Relaxed structures: VRu

In VRu, every Ru atom was replaced by Mn or Fe. Each began in the structure of VRu, and the atoms and the lattice relaxed within its symmetry.

VMn (Pm-3m), relaxed in vdW-DF-cx (SIESTA):
{"group": "Pm-3m", "cell": {"a": 2.845}, "sites": [["Mn", "1a", 0, 0, 0], ["V", "1b", 0.5, 0.5, 0.5]]}

VFe (Pm-3m), spin-polarized, relaxed in vdW-DF-cx (SIESTA):
{"group": "Pm-3m", "cell": {"a": 2.847}, "sites": [["Fe", "1a", 0, 0, 0], ["V", "1b", 0.5, 0.5, 0.5]]}
